Relaxed structures from a DFT study of C on Mo's site in MoS2 (P63/mmc)

They can include metastable forms and reference structures, such as a clean host or a free molecule. Learned potentials proposed many of the starting structures, and made any amorphous part.

A periodic cell (CMo17S36), relaxed in r2SCAN+rVV10:
54
Lattice="9.5196 0 0 4.7598 8.2442 0 0 0 12.4361" pbc="T T T"
S 9.519 3.693 1.453
S 4.718 0.902 1.573
S 7.858 0.894 1.592
S 3.273 3.699 1.554
S 6.316 3.687 1.56
S 11.114 6.436 1.561
S 7.888 6.479 1.596
S 4.794 6.529 1.66
S 1.399 1.126 1.808
C 10.227 2.554 2.623
Mo 11.141 4.564 3.046
Mo 6.303 1.839 3.113
Mo 7.901 4.547 3.064
Mo 4.78 4.638 3.146
Mo 9.521 7.309 3.139
Mo 3.22 1.868 3.183
Mo 12.628 7.356 3.157
Mo 6.374 7.385 3.255
S 9.534 3.057 4.178
S 4.797 0.911 4.699
S 7.857 0.894 4.68
S 3.184 3.7 4.691
S 6.376 3.668 4.665
S 7.989 6.333 4.686
S 11.079 6.337 4.679
S 4.761 6.465 4.729
S 1.763 0.865 4.816
S 3.175 1.827 7.772
S 6.346 1.827 7.772
S 9.517 1.828 7.773
S 4.761 4.573 7.776
S 7.934 4.569 7.78
S 11.103 4.571 7.778
S 6.348 7.321 7.772
S 9.519 7.321 7.774
S 12.688 7.324 7.771
Mo 1.591 0.914 9.321
Mo 4.765 0.915 9.327
Mo 7.934 0.913 9.325
Mo 3.178 3.662 9.328
Mo 6.35 3.659 9.33
Mo 9.524 3.66 9.334
Mo 4.762 6.413 9.324
Mo 7.937 6.41 9.328
Mo 11.111 6.411 9.327
S 3.171 1.824 10.879
S 6.346 1.822 10.883
S 9.519 1.819 10.878
S 4.758 4.578 10.879
S 7.931 4.575 10.883
S 11.11 4.576 10.881
S 6.343 7.325 10.877
S 9.519 7.323 10.88
S 12.691 7.324 10.881

A periodic cell (CMo17S36, atomic moments summing to 1.7 μB), relaxed in r2SCAN+rVV10:
54
Lattice="9.5196 0 0 4.7598 8.2442 0 0 0 12.4361" pbc="T T T"
S 9.528 3.719 1.441
S 3.264 3.679 1.548
S 6.342 3.671 1.548
S 4.694 0.907 1.575
S 7.844 0.908 1.571
S 4.789 6.502 1.646
S 7.893 6.512 1.566
S 11.135 6.453 1.555
S 1.336 1.127 1.844
C 10.194 2.588 2.644
Mo 7.928 4.619 3.041
Mo 11.144 4.581 3.035
Mo 6.315 1.792 3.084
Mo 4.787 4.614 3.133
Mo 9.523 7.314 3.131
Mo 3.206 1.861 3.195
Mo 12.656 7.326 3.178
Mo 6.378 7.369 3.245
S 9.517 3.114 4.197
S 6.402 3.654 4.632
S 4.802 0.903 4.69
S 7.856 0.857 4.699
S 3.189 3.694 4.686
S 7.999 6.342 4.701
S 11.079 6.332 4.675
S 4.762 6.436 4.729
S 1.74 0.877 4.827
S 3.176 1.828 7.777
S 6.346 1.827 7.777
S 9.517 1.827 7.774
S 4.763 4.572 7.778
S 7.936 4.568 7.781
S 11.104 4.57 7.777
S 6.348 7.319 7.776
S 9.52 7.322 7.778
S 12.691 7.322 7.773
Mo 1.59 0.913 9.324
Mo 4.764 0.914 9.332
Mo 7.934 0.912 9.328
Mo 3.178 3.661 9.332
Mo 6.35 3.659 9.334
Mo 9.524 3.658 9.336
Mo 4.762 6.41 9.329
Mo 7.937 6.409 9.332
Mo 11.111 6.409 9.329
S 3.17 1.824 10.885
S 6.346 1.823 10.888
S 9.519 1.819 10.881
S 4.76 4.577 10.885
S 7.933 4.575 10.886
S 11.111 4.576 10.883
S 6.344 7.327 10.882
S 9.521 7.322 10.884
S 12.693 7.323 10.884

A periodic cell (CMo17S36, charge +2), relaxed in r2SCAN+rVV10:
54
Lattice="9.5196 0 0 4.7598 8.2442 0 0 0 12.4361" pbc="T T T"
S 1.677 0.889 1.431
S 4.77 0.9 1.439
S 4.777 6.447 1.422
S 7.866 0.904 1.451
S 3.118 3.682 1.475
S 6.391 3.699 1.476
S 7.988 6.349 1.482
S 11.067 6.33 1.497
S 9.534 2.894 2.28
Mo 12.663 7.36 2.944
Mo 3.227 1.848 2.984
Mo 6.297 1.866 2.998
Mo 4.759 4.611 2.995
Mo 9.523 7.319 3.037
Mo 6.367 7.362 2.953
Mo 7.903 4.604 3.12
Mo 11.118 4.57 3.117
C 9.514 2.087 3.941
S 1.471 1.085 4.482
S 8.052 1.081 4.479
S 4.77 6.494 4.499
S 4.77 0.919 4.595
S 3.216 3.692 4.582
S 6.306 3.701 4.588
S 7.891 6.499 4.615
S 11.146 6.474 4.6
S 9.497 3.713 4.822
S 3.175 1.824 7.792
S 6.345 1.824 7.794
S 9.519 1.824 7.797
S 4.763 4.577 7.793
S 7.926 4.577 7.796
S 11.11 4.576 7.794
S 6.343 7.323 7.794
S 9.519 7.325 7.792
S 12.695 7.325 7.793
Mo 1.592 0.915 9.349
Mo 4.764 0.915 9.348
Mo 7.937 0.917 9.347
Mo 3.18 3.662 9.345
Mo 6.351 3.662 9.347
Mo 9.523 3.664 9.339
Mo 4.765 6.413 9.35
Mo 7.937 6.411 9.345
Mo 11.111 6.414 9.344
S 3.172 1.826 10.892
S 6.346 1.827 10.894
S 9.516 1.831 10.892
S 4.757 4.573 10.891
S 7.934 4.574 10.891
S 11.105 4.573 10.887
S 6.35 7.324 10.893
S 9.518 7.319 10.891
S 12.689 7.324 10.892

A periodic cell (CMo17S36, charge -2), relaxed in r2SCAN+rVV10:
54
Lattice="9.5196 0 0 4.7598 8.2442 0 0 0 12.4361" pbc="T T T"
S 9.53 3.679 1.423
S 4.788 0.92 1.612
S 3.228 3.66 1.607
S 6.329 3.667 1.607
S 7.922 6.475 1.595
S 11.155 6.462 1.576
S 4.788 6.458 1.655
S 1.438 1.065 1.826
S 8.114 1.074 1.839
C 9.535 2.122 2.388
Mo 7.942 4.583 3.066
Mo 11.128 4.576 3.072
Mo 3.235 1.845 3.204
Mo 6.31 1.861 3.211
Mo 4.773 4.601 3.167
Mo 6.385 7.326 3.227
Mo 9.542 7.318 3.155
Mo 12.689 7.312 3.217
S 9.542 3.016 4.051
S 4.782 0.892 4.747
S 3.157 3.685 4.706
S 6.403 3.706 4.709
S 8.012 6.337 4.7
S 11.087 6.347 4.711
S 4.783 6.429 4.737
S 1.724 0.858 4.806
S 7.832 0.856 4.812
S 3.172 1.828 7.757
S 6.348 1.828 7.756
S 9.519 1.83 7.76
S 4.76 4.573 7.765
S 7.933 4.571 7.77
S 11.103 4.572 7.768
S 6.348 7.321 7.76
S 9.518 7.321 7.763
S 12.69 7.325 7.756
Mo 1.592 0.914 9.312
Mo 4.764 0.915 9.315
Mo 7.935 0.915 9.313
Mo 3.178 3.659 9.322
Mo 6.348 3.659 9.324
Mo 9.523 3.661 9.329
Mo 4.761 6.412 9.322
Mo 7.936 6.411 9.323
Mo 11.111 6.413 9.319
S 3.172 1.821 10.874
S 6.345 1.821 10.876
S 9.52 1.819 10.872
S 4.758 4.576 10.879
S 7.928 4.576 10.878
S 11.11 4.577 10.876
S 6.343 7.327 10.874
S 9.521 7.327 10.875
S 12.691 7.328 10.874

A periodic cell (CMo17S36, charge -1, atomic moments summing to 0.8 μB), relaxed in r2SCAN+rVV10:
54
Lattice="9.5196 0 0 4.7598 8.2442 0 0 0 12.4361" pbc="T T T"
S 9.524 3.666 1.412
S 4.787 0.916 1.606
S 3.244 3.675 1.602
S 6.313 3.684 1.601
S 7.924 6.468 1.602
S 11.152 6.461 1.597
S 4.788 6.489 1.689
S 1.468 1.068 1.779
S 8.088 1.076 1.792
C 9.536 2.085 2.34
Mo 7.928 4.555 3.07
Mo 11.14 4.552 3.073
Mo 3.244 1.858 3.193
Mo 6.305 1.875 3.197
Mo 4.771 4.613 3.18
Mo 6.402 7.344 3.24
Mo 9.54 7.317 3.163
Mo 12.67 7.332 3.236
S 9.547 2.952 4.009
S 4.784 0.904 4.748
S 3.158 3.682 4.714
S 6.398 3.703 4.717
S 8.013 6.325 4.7
S 11.077 6.325 4.704
S 1.713 0.869 4.777
S 7.849 0.871 4.779
S 4.791 6.444 4.756
S 3.173 1.829 7.768
S 6.347 1.829 7.766
S 9.518 1.831 7.769
S 4.758 4.574 7.772
S 7.934 4.572 7.777
S 11.103 4.572 7.776
S 6.348 7.323 7.767
S 9.519 7.322 7.769
S 12.689 7.325 7.765
Mo 1.591 0.915 9.32
Mo 4.764 0.916 9.322
Mo 7.936 0.915 9.32
Mo 3.177 3.661 9.327
Mo 6.349 3.662 9.327
Mo 9.523 3.662 9.334
Mo 4.763 6.413 9.324
Mo 7.937 6.412 9.326
Mo 11.111 6.412 9.325
S 3.172 1.823 10.879
S 6.345 1.824 10.879
S 9.519 1.82 10.876
S 4.758 4.577 10.881
S 7.928 4.577 10.881
S 11.11 4.577 10.881
S 6.344 7.326 10.877
S 9.52 7.325 10.879
S 12.692 7.326 10.878

A periodic cell (CMo17S36, charge +1, atomic moments summing to 0.9 μB), relaxed in r2SCAN+rVV10:
54
Lattice="9.5196 0 0 4.7598 8.2442 0 0 0 12.4361" pbc="T T T"
S 1.667 0.895 1.441
S 4.765 0.902 1.443
S 7.871 0.903 1.45
S 4.776 6.45 1.429
S 3.124 3.681 1.483
S 6.39 3.7 1.484
S 7.986 6.348 1.494
S 11.067 6.334 1.504
S 9.533 2.898 2.277
Mo 3.225 1.849 3.001
Mo 6.293 1.861 3.001
Mo 4.753 4.616 3.003
Mo 9.524 7.328 3.04
Mo 6.369 7.367 2.957
Mo 12.666 7.357 2.954
Mo 7.913 4.592 3.128
Mo 11.122 4.572 3.127
C 9.515 2.086 3.941
S 1.465 1.079 4.484
S 8.054 1.082 4.477
S 4.77 6.493 4.507
S 4.767 0.92 4.606
S 3.219 3.689 4.591
S 6.302 3.695 4.589
S 7.895 6.495 4.612
S 11.146 6.48 4.604
S 9.503 3.707 4.827
S 3.174 1.824 7.784
S 6.345 1.824 7.784
S 9.519 1.823 7.787
S 4.76 4.578 7.785
S 7.927 4.579 7.786
S 11.112 4.577 7.784
S 6.344 7.324 7.787
S 9.519 7.324 7.785
S 12.695 7.325 7.785
Mo 1.591 0.916 9.342
Mo 4.764 0.913 9.343
Mo 7.936 0.916 9.341
Mo 3.177 3.661 9.339
Mo 6.351 3.662 9.338
Mo 9.523 3.663 9.329
Mo 4.763 6.414 9.344
Mo 7.936 6.411 9.341
Mo 11.111 6.411 9.338
S 3.171 1.826 10.891
S 6.348 1.827 10.892
S 9.518 1.835 10.89
S 4.758 4.573 10.889
S 7.937 4.571 10.888
S 11.103 4.572 10.887
S 6.349 7.326 10.892
S 9.521 7.318 10.89
S 12.687 7.326 10.892

A periodic cell (CMo17S36, charge +1, atomic moments summing to 0.8 μB), relaxed in r2SCAN+rVV10:
54
Lattice="9.5196 0 0 4.7598 8.2442 0 0 0 12.4361" pbc="T T T"
S 7.979 0.907 1.414
S 6.353 3.713 1.528
S 4.818 6.337 1.536
S 4.717 0.954 1.584
S 9.505 3.816 1.561
S 11.114 6.426 1.553
S 7.922 6.532 1.572
S 3.108 3.628 1.65
S 1.341 1.022 1.817
C 9.274 0.881 2.624
Mo 6.397 1.896 3.034
Mo 12.755 7.324 3.034
Mo 4.753 4.557 3.131
Mo 7.962 4.664 3.075
Mo 9.557 7.375 3.134
Mo 11.078 4.651 3.176
Mo 6.35 7.305 3.188
Mo 3.179 1.814 3.251
S 8.479 1.24 4.183
S 6.414 3.672 4.636
S 4.907 0.96 4.667
S 3.168 3.687 4.729
S 9.535 3.799 4.683
S 4.763 6.403 4.69
S 7.981 6.425 4.701
S 11.192 6.534 4.671
S 1.723 0.829 4.814
S 3.181 1.84 7.749
S 9.52 1.846 7.749
S 11.108 4.595 7.747
S 6.357 1.841 7.755
S 4.766 4.589 7.751
S 7.939 4.593 7.752
S 6.352 7.34 7.75
S 9.526 7.343 7.752
S 12.7 7.344 7.752
Mo 1.596 0.932 9.297
Mo 4.769 0.931 9.304
Mo 7.946 0.933 9.309
Mo 3.18 3.679 9.299
Mo 6.357 3.68 9.304
Mo 9.528 3.684 9.302
Mo 4.77 6.427 9.302
Mo 7.942 6.43 9.303
Mo 11.116 6.428 9.301
S 3.175 1.844 10.857
S 6.351 1.845 10.861
S 9.531 1.849 10.853
S 4.761 4.589 10.853
S 7.938 4.597 10.857
S 11.112 4.593 10.855
S 6.35 7.344 10.855
S 9.526 7.34 10.857
S 12.699 7.334 10.855

A periodic cell (CMo17S36), relaxed in r2SCAN+rVV10:
54
Lattice="9.5196 0 0 4.7598 8.2442 0 0 0 12.4361" pbc="T T T"
S 1.573 0.884 1.361
S 4.811 0.905 1.578
S 3.227 3.693 1.561
S 4.761 6.321 1.558
S 7.96 6.349 1.58
S 11.108 6.411 1.559
S 8.133 0.92 1.711
S 9.594 3.484 1.689
S 6.441 3.61 1.674
C 9.708 1.71 2.244
Mo 3.143 1.865 3.043
Mo 6.285 7.307 3.042
Mo 11.165 4.6 3.142
Mo 12.713 7.229 3.144
Mo 9.515 7.32 3.135
Mo 6.344 1.763 3.214
Mo 4.797 4.532 3.154
Mo 7.989 4.579 3.21
S 0.908 1.32 3.91
S 7.892 0.843 4.701
S 4.651 0.914 4.66
S 3.167 3.622 4.68
S 6.398 3.65 4.732
S 9.557 3.737 4.707
S 4.806 6.404 4.685
S 11.11 6.406 4.711
S 7.883 6.487 4.66
S 6.345 1.826 7.746
S 7.936 4.581 7.747
S 11.105 4.58 7.749
S 9.516 7.333 7.748
S 12.694 7.33 7.748
S 3.168 1.832 7.755
S 9.524 1.829 7.752
S 4.757 4.58 7.752
S 6.344 7.333 7.754
Mo 1.591 0.921 9.313
Mo 4.764 0.921 9.303
Mo 7.937 0.92 9.3
Mo 3.176 3.67 9.304
Mo 6.353 3.667 9.297
Mo 9.524 3.67 9.3
Mo 4.764 6.418 9.304
Mo 7.938 6.416 9.301
Mo 11.11 6.419 9.298
S 3.177 1.836 10.859
S 6.348 1.833 10.854
S 9.514 1.836 10.854
S 4.763 4.578 10.855
S 7.931 4.578 10.852
S 11.103 4.584 10.854
S 6.347 7.323 10.858
S 9.52 7.328 10.855
S 12.69 7.33 10.855

A periodic cell (CMo17S36), relaxed in r2SCAN+rVV10:
54
Lattice="9.5196 0 0 4.7598 8.2442 0 0 0 12.4361" pbc="T T T"
S 7.878 0.778 1.396
S 6.43 3.661 1.508
S 9.565 3.749 1.55
S 4.842 6.364 1.548
S 11.104 6.383 1.527
S 4.723 0.924 1.581
S 3.174 3.641 1.582
S 7.92 6.485 1.554
S 1.148 1.157 2.03
Mo 6.436 1.802 2.99
Mo 12.722 7.258 3.018
Mo 4.812 4.512 3.099
Mo 8.015 4.604 3.078
Mo 11.123 4.602 3.126
Mo 9.549 7.321 3.099
Mo 3.187 1.862 3.182
Mo 6.373 7.28 3.199
C 9.848 0.807 3.577
S 8.265 0.979 4.376
S 4.885 0.924 4.616
S 6.464 3.598 4.597
S 9.551 3.738 4.649
S 3.222 3.675 4.684
S 4.755 6.307 4.673
S 8.002 6.396 4.68
S 11.167 6.469 4.662
S 1.635 0.854 4.796
S 3.176 1.842 7.797
S 6.35 1.841 7.803
S 9.516 1.845 7.803
S 4.764 4.589 7.801
S 7.935 4.589 7.798
S 11.103 4.593 7.796
S 6.346 7.333 7.801
S 9.523 7.339 7.8
S 12.695 7.34 7.802
Mo 1.591 0.931 9.348
Mo 3.177 3.679 9.349
Mo 4.766 0.931 9.353
Mo 7.939 0.93 9.36
Mo 6.354 3.678 9.355
Mo 9.526 3.681 9.353
Mo 4.765 6.425 9.354
Mo 7.94 6.426 9.353
Mo 11.113 6.427 9.353
S 3.172 1.843 10.902
S 6.346 1.841 10.911
S 9.524 1.844 10.907
S 4.758 4.587 10.904
S 7.937 4.592 10.907
S 11.108 4.59 10.906
S 6.346 7.342 10.903
S 9.521 7.34 10.906
S 12.695 7.337 10.909

A periodic cell (CMo17S36, atomic moments summing to 1.7 μB), relaxed in r2SCAN+rVV10:
54
Lattice="9.5196 0 0 4.7598 8.2442 0 0 0 12.4361" pbc="T T T"
S 7.88 0.803 1.411
S 4.722 0.902 1.544
S 6.413 3.652 1.513
S 9.549 3.784 1.521
S 4.833 6.354 1.543
S 11.119 6.389 1.54
S 3.163 3.618 1.597
S 7.918 6.485 1.561
S 1.169 1.18 2.021
Mo 6.396 1.775 3.004
Mo 12.751 7.267 3.034
Mo 4.802 4.514 3.101
Mo 7.987 4.596 3.056
Mo 11.121 4.615 3.147
Mo 9.543 7.332 3.106
Mo 3.223 1.818 3.188
Mo 6.362 7.276 3.196
C 9.87 0.833 3.571
S 8.283 1.025 4.37
S 6.45 3.603 4.592
S 4.884 0.901 4.665
S 3.213 3.658 4.69
S 9.578 3.754 4.666
S 4.762 6.307 4.687
S 7.992 6.367 4.677
S 11.176 6.477 4.655
S 1.648 0.858 4.795
S 3.175 1.841 7.795
S 6.351 1.84 7.801
S 9.516 1.846 7.8
S 4.762 4.588 7.797
S 7.934 4.588 7.797
S 11.103 4.593 7.794
S 6.346 7.334 7.798
S 9.522 7.338 7.799
S 12.694 7.341 7.799
Mo 1.59 0.931 9.345
Mo 3.177 3.679 9.346
Mo 4.764 6.425 9.35
Mo 4.766 0.93 9.351
Mo 7.94 0.93 9.357
Mo 6.353 3.678 9.352
Mo 9.525 3.681 9.352
Mo 7.939 6.425 9.35
Mo 11.113 6.426 9.351
S 3.17 1.841 10.899
S 6.347 1.84 10.907
S 9.524 1.844 10.905
S 4.758 4.587 10.902
S 7.934 4.591 10.906
S 11.109 4.59 10.904
S 6.345 7.341 10.9
S 9.52 7.337 10.903
S 12.696 7.336 10.906

A periodic cell (CMo17S36, charge -1, atomic moments summing to 0.8 μB), relaxed in r2SCAN+rVV10:
54
Lattice="9.5196 0 0 4.7598 8.2442 0 0 0 12.4361" pbc="T T T"
S 7.809 0.852 1.37
S 4.673 0.984 1.542
S 6.362 3.74 1.514
S 4.785 6.441 1.545
S 11.044 6.449 1.535
S 3.114 3.71 1.579
S 9.498 3.81 1.557
S 7.87 6.547 1.554
S 1.137 1.233 1.999
Mo 6.348 1.872 2.992
Mo 12.667 7.346 3.008
Mo 4.747 4.595 3.095
Mo 7.934 4.672 3.077
Mo 11.075 4.675 3.131
Mo 9.489 7.4 3.097
Mo 3.16 1.91 3.171
Mo 6.329 7.359 3.189
C 9.805 0.898 3.536
S 8.221 1.101 4.329
S 4.827 0.988 4.639
S 6.384 3.676 4.599
S 11.115 6.541 4.648
S 3.16 3.746 4.677
S 9.496 3.807 4.661
S 4.697 6.398 4.663
S 7.943 6.462 4.673
S 1.581 0.949 4.766
S 3.168 1.836 7.768
S 6.343 1.835 7.774
S 9.505 1.841 7.774
S 4.755 4.584 7.767
S 7.927 4.583 7.766
S 11.095 4.587 7.765
S 6.336 7.33 7.768
S 9.515 7.334 7.77
S 12.686 7.337 7.773
Mo 1.581 0.926 9.318
Mo 4.758 0.925 9.325
Mo 7.93 0.925 9.334
Mo 3.168 3.675 9.319
Mo 6.345 3.673 9.324
Mo 9.516 3.676 9.325
Mo 4.755 6.419 9.323
Mo 7.931 6.42 9.321
Mo 11.105 6.42 9.325
S 3.162 1.838 10.874
S 6.338 1.837 10.884
S 9.516 1.839 10.882
S 4.75 4.583 10.876
S 7.927 4.587 10.88
S 11.1 4.584 10.88
S 6.338 7.335 10.873
S 9.512 7.331 10.878
S 12.687 7.33 10.883

A periodic cell (CMo17S36, charge -1, atomic moments summing to 0.8 μB), relaxed in r2SCAN+rVV10:
54
Lattice="9.5196 0 0 4.7598 8.2442 0 0 0 12.4361" pbc="T T T"
S 7.87 0.782 1.39
S 6.42 3.66 1.524
S 11.103 6.378 1.54
S 4.731 0.91 1.552
S 3.175 3.633 1.587
S 9.554 3.739 1.555
S 4.843 6.367 1.554
S 7.924 6.477 1.563
S 1.183 1.167 2.018
Mo 6.405 1.794 3.007
Mo 12.723 7.267 3.019
Mo 4.806 4.519 3.105
Mo 7.992 4.599 3.083
Mo 11.133 4.6 3.133
Mo 9.547 7.324 3.105
Mo 3.214 1.837 3.18
Mo 6.386 7.287 3.201
C 9.861 0.826 3.557
S 8.273 1.011 4.35
S 6.445 3.601 4.609
S 4.879 0.911 4.651
S 3.213 3.672 4.684
S 9.553 3.732 4.661
S 4.756 6.322 4.673
S 8.002 6.386 4.681
S 11.171 6.463 4.657
S 1.641 0.877 4.779
S 3.176 1.841 7.795
S 6.351 1.84 7.801
S 9.515 1.846 7.8
S 4.763 4.589 7.796
S 7.935 4.588 7.795
S 11.103 4.592 7.793
S 6.345 7.335 7.797
S 9.523 7.338 7.798
S 12.694 7.341 7.799
Mo 1.589 0.931 9.345
Mo 3.177 3.679 9.348
Mo 4.767 0.93 9.353
Mo 7.939 0.93 9.359
Mo 6.354 3.678 9.352
Mo 9.525 3.681 9.353
Mo 4.764 6.425 9.35
Mo 7.939 6.425 9.35
Mo 11.113 6.425 9.352
S 3.171 1.842 10.902
S 6.348 1.841 10.912
S 9.524 1.844 10.908
S 4.758 4.588 10.904
S 7.936 4.592 10.909
S 11.108 4.589 10.907
S 6.346 7.341 10.902
S 9.521 7.337 10.906
S 12.695 7.335 10.91

A periodic cell (CMo37S76), relaxed in r2SCAN+rVV10:
114
Lattice="-11.1062 -8.2442 0 1.5866 -13.7404 0 -3.1732 -5.4962 12.4361" pbc="T T T"
S -0.077 -12.985 1.375
S -9.464 -18.242 1.536
S -1.583 -15.651 1.502
S -7.881 -15.551 1.534
S -4.736 -15.603 1.531
S -3.163 -12.855 1.492
S -9.471 -12.825 1.527
S -6.308 -12.816 1.53
S -11.042 -10.113 1.532
S -4.74 -10.079 1.536
S -1.519 -10.076 1.476
S -3.161 -7.346 1.527
S 0.034 -7.292 1.518
S -4.745 -4.625 1.549
S -1.56 -4.597 1.53
S -6.342 -18.348 1.57
S -7.942 -10.045 1.562
S -6.399 -7.331 1.593
S -8.392 -20.821 2.035
Mo -1.503 -11.943 2.942
Mo 0.017 -14.75 3.013
Mo -7.889 -17.368 3.109
Mo -4.732 -17.426 3.105
Mo -3.128 -14.687 3.061
Mo -9.478 -14.642 3.084
Mo -6.297 -14.644 3.087
Mo -11.067 -11.947 3.091
Mo -7.893 -11.912 3.097
Mo -4.71 -11.918 3.08
Mo -6.333 -9.18 3.113
Mo -3.118 -9.186 3.065
Mo 0.093 -9.131 3.055
Mo -4.741 -6.448 3.109
Mo -1.569 -6.423 3.078
Mo -3.153 -3.699 3.093
Mo -6.343 -20.112 3.187
Mo -9.5 -9.215 3.199
C -9.206 -21.165 3.58
S -10.794 -21.023 4.372
S -9.481 -18.239 4.628
S -11.077 -15.56 4.628
S -4.709 -15.572 4.639
S -1.55 -15.584 4.628
S -6.285 -12.825 4.645
S -3.046 -12.831 4.577
S -4.697 -10.095 4.636
S -1.486 -10.141 4.559
S -3.129 -7.37 4.639
S -1.561 -4.613 4.643
S -6.316 -18.286 4.691
S -3.142 -18.35 4.658
S -7.884 -15.529 4.652
S -9.475 -12.839 4.652
S -11.131 -10.171 4.679
S -7.879 -10.127 4.693
S -6.316 -7.354 4.685
S -7.905 -21.111 4.791
S -11.106 -22.894 7.764
S -6.349 -20.15 7.765
S -9.522 -20.146 7.769
S -11.104 -17.399 7.761
S -7.935 -17.398 7.763
S -4.76 -17.4 7.763
S -1.589 -17.4 7.762
S -12.693 -14.654 7.761
S -9.521 -14.652 7.765
S -6.346 -14.652 7.763
S -3.172 -14.652 7.761
S -11.108 -11.906 7.767
S -7.935 -11.908 7.768
S -4.759 -11.907 7.761
S -1.582 -11.906 7.762
S -9.523 -9.163 7.771
S -6.348 -9.161 7.764
S -3.17 -9.16 7.76
S -4.761 -6.411 7.761
Mo -9.524 -23.815 9.323
Mo -11.106 -21.065 9.324
Mo -7.935 -21.067 9.322
Mo -12.69 -18.317 9.317
Mo -9.52 -18.314 9.32
Mo -6.348 -18.315 9.318
Mo -3.174 -18.319 9.319
Mo -11.107 -15.568 9.32
Mo -7.933 -15.568 9.319
Mo -4.758 -15.568 9.317
Mo -1.587 -15.568 9.319
Mo -12.697 -12.821 9.316
Mo -9.523 -12.822 9.323
Mo -6.346 -12.821 9.319
Mo -3.171 -12.821 9.317
Mo -7.934 -10.076 9.323
Mo -4.758 -10.075 9.316
Mo -6.346 -7.328 9.316
Mo -3.173 -7.327 9.315
S -11.109 -22.898 10.879
S -7.936 -22.9 10.878
S -12.694 -20.148 10.875
S -9.519 -20.147 10.877
S -6.346 -20.149 10.872
S -11.107 -17.399 10.875
S -7.932 -17.399 10.874
S -4.76 -17.401 10.873
S -1.588 -17.4 10.874
S -9.521 -14.654 10.877
S -6.345 -14.654 10.873
S -3.171 -14.651 10.874
S -12.696 -14.65 10.874
S -11.115 -11.909 10.879
S -7.935 -11.908 10.878
S -4.758 -11.905 10.873
S -6.345 -9.16 10.872
S -3.173 -9.158 10.871
S -4.759 -6.414 10.869

A periodic cell (CMo37S76, charge -2), relaxed in r2SCAN+rVV10:
114
Lattice="-11.1062 -8.2442 0 1.5866 -13.7404 0 -3.1732 -5.4962 12.4361" pbc="T T T"
S -9.502 -18.323 1.397
S -7.912 -15.55 1.534
S 0.014 -7.307 1.54
S -6.281 -18.34 1.58
S -4.734 -15.563 1.591
S -1.54 -15.527 1.629
S -9.508 -12.798 1.592
S -6.339 -12.814 1.581
S -3.153 -12.821 1.607
S -4.751 -10.069 1.599
S -1.61 -10.096 1.583
S -11.09 -10.028 1.647
S -7.943 -10.026 1.623
S -6.322 -7.324 1.604
S -3.143 -7.318 1.587
S -4.727 -4.565 1.594
S -1.563 -4.554 1.601
S -8.064 -20.911 1.816
S 0.173 -12.666 1.821
C -9.501 -19.872 2.366
Mo -7.894 -17.407 3.047
Mo -4.739 -17.393 3.143
Mo -9.502 -14.662 3.116
Mo -6.347 -14.657 3.126
Mo -7.912 -11.896 3.143
Mo -4.759 -11.914 3.145
Mo 0.001 -9.162 3.052
Mo -3.149 -9.149 3.144
Mo -4.72 -6.409 3.145
Mo -1.545 -6.406 3.133
Mo -6.259 -20.122 3.202
Mo -3.166 -14.647 3.165
Mo 0.018 -14.648 3.24
Mo -11.087 -11.889 3.162
Mo -1.633 -11.877 3.207
Mo -9.5 -9.153 3.237
Mo -6.32 -9.149 3.167
Mo -3.154 -3.651 3.156
S -9.493 -18.977 4.03
S -6.363 -18.29 4.695
S -3.155 -18.315 4.701
S -11.05 -15.625 4.666
S -7.949 -15.627 4.662
S -4.766 -15.567 4.696
S -1.595 -15.58 4.736
S -9.497 -12.836 4.69
S -6.348 -12.836 4.694
S -3.204 -12.827 4.729
S -7.891 -10.085 4.733
S -4.731 -10.079 4.703
S -1.53 -10.045 4.701
S -6.277 -7.326 4.729
S -3.129 -7.316 4.695
S -1.56 -4.584 4.706
S -7.787 -21.098 4.809
S -0.107 -12.855 4.812
S -11.088 -10.067 4.753
S -11.105 -22.901 7.776
S -9.518 -20.151 7.777
S -6.345 -20.152 7.782
S -11.103 -17.407 7.783
S -7.938 -17.409 7.781
S -4.762 -17.407 7.781
S -1.585 -17.407 7.779
S -12.692 -14.66 7.784
S -9.52 -14.659 7.782
S -6.349 -14.659 7.782
S -3.174 -14.657 7.78
S -11.104 -11.911 7.781
S -7.934 -11.91 7.785
S -4.763 -11.905 7.783
S -1.587 -11.905 7.777
S -9.518 -9.161 7.78
S -6.346 -9.159 7.785
S -3.174 -9.159 7.785
S -4.759 -6.415 7.785
Mo -9.519 -23.82 9.339
Mo -11.107 -21.069 9.331
Mo -7.932 -21.07 9.335
Mo -12.694 -18.322 9.34
Mo -9.521 -18.324 9.343
Mo -6.347 -18.323 9.34
Mo -3.174 -18.322 9.336
Mo -11.107 -15.575 9.341
Mo -7.935 -15.576 9.339
Mo -4.762 -15.576 9.337
Mo -1.586 -15.574 9.335
Mo -12.692 -12.827 9.337
Mo -9.52 -12.828 9.341
Mo -6.347 -12.827 9.34
Mo -3.174 -12.824 9.335
Mo -7.934 -10.077 9.34
Mo -4.761 -10.076 9.342
Mo -6.347 -7.327 9.342
Mo -3.174 -7.328 9.344
S -11.104 -22.898 10.888
S -7.933 -22.901 10.895
S -12.693 -20.154 10.893
S -9.52 -20.157 10.893
S -6.348 -20.153 10.898
S -11.108 -17.406 10.898
S -7.933 -17.406 10.897
S -4.758 -17.407 10.896
S -1.586 -17.407 10.889
S -12.692 -14.654 10.9
S -9.52 -14.659 10.898
S -6.347 -14.659 10.895
S -3.175 -14.656 10.889
S -11.108 -11.911 10.898
S -7.933 -11.91 10.897
S -4.759 -11.91 10.895
S -6.347 -9.16 10.899
S -3.173 -9.16 10.899
S -4.76 -6.409 10.9
